Crystal record: Cd2HgSTe2 (I-4m2)

The starting structure is that of CdTe (F-43m), with 1/3 of the Cd replaced by Hg and 1/3 of the Te replaced by S in one ordered arrangement.

We optimised the atoms and lattice with plane-wave r2SCAN in our DFT code, keeping the symmetry. We then ran the hybrid HSE06 (our DFT code) on the result.

Computing times, on virtual CPUs of a shared AMD EPYC server
Method | k-points | One run
r2SCAN (our DFT code) | 6×6×6 | 47 s on 1 CPU
MGGAC (VASP) | 6×6×6 | not given
rSCAN (VASP) | 6×6×6 | not given
HSE06 (our DFT code) | 3×3×3 | 48 s on 1 CPU
PBEsol0 (VASP) | 3×3×3 | not given
One run is the wall time to compute the 6-atom cell from scratch, at fixed geometry with those k-points, plus any analysis of its bands, orbitals and charges, which differs between methods.

Spin-orbit coupling is left out of the properties listed below, though the crystal holds Hg and Te. The formation energy's elemental references include the S8 molecule. For the thermal conductivity, force constants were fitted to randomly displaced supercells, with k-meshes of their own, for the phonons' Boltzmann equation with three-phonon, four-phonon and isotope scattering. The crystal is perfect, ordered and at its 0 K volume, and conduction and scattering by electrons are left out. With r2SCAN or PBEsol, half of about 90 measured crystals came within a fifth and nine in ten within a factor of 2, not counting the softest and most anharmonic, for which no value is given. Heat that tunnels between modes is added, by Wigner's formula. Where a gap was too narrow for Born charges, long-range dipole forces are left out, which in tests changed a value by up to about 10%. A random alloy can conduct several times less than an ordered one, and tens of times less if its masses differ widely.

The crystal is tetragonal (I-4m2). Its primitive cell in POSCAR format:
Cd2HgSTe2
1.0
0 -4.5012 0
-4.5012 0 0
2.2506 -2.2506 -9.4036
S Cd Te Hg
1 2 2 1
Direct
0.25 0.25 0.5
0.3195 0.6805 0.3609
0.6805 0.3195 0.6391
0.5906 0.9094 0.8188
0.9094 0.5906 0.1812
0 0 0

At 0 K, r2SCAN finds no imaginary vibration at the zone centre, though the machine-learned potential PET-OMAD-S+D3(BJ) finds a vibration that is very soft or unstable.

Band gap (eV): r2SCAN gives 0.37, HSE06 gives 0.78
Formation energy (eV/atom): r2SCAN gives −0.495
Volume per atom (Å³): r2SCAN gives 31.75
Mean lattice thermal conductivity at 300 K (W/(m K)): r2SCAN gives 1.16

In r2SCAN the valence edge is mainly Te p; the conduction edge is mainly Cd s and Hg s. The hybrid PBEsol0 in the program VASP disagrees on the band gap, giving 1.28 eV. The machine-learned potential PET-OMAD-S+D3(BJ) disagrees on the formation energy, giving −0.296 eV/atom.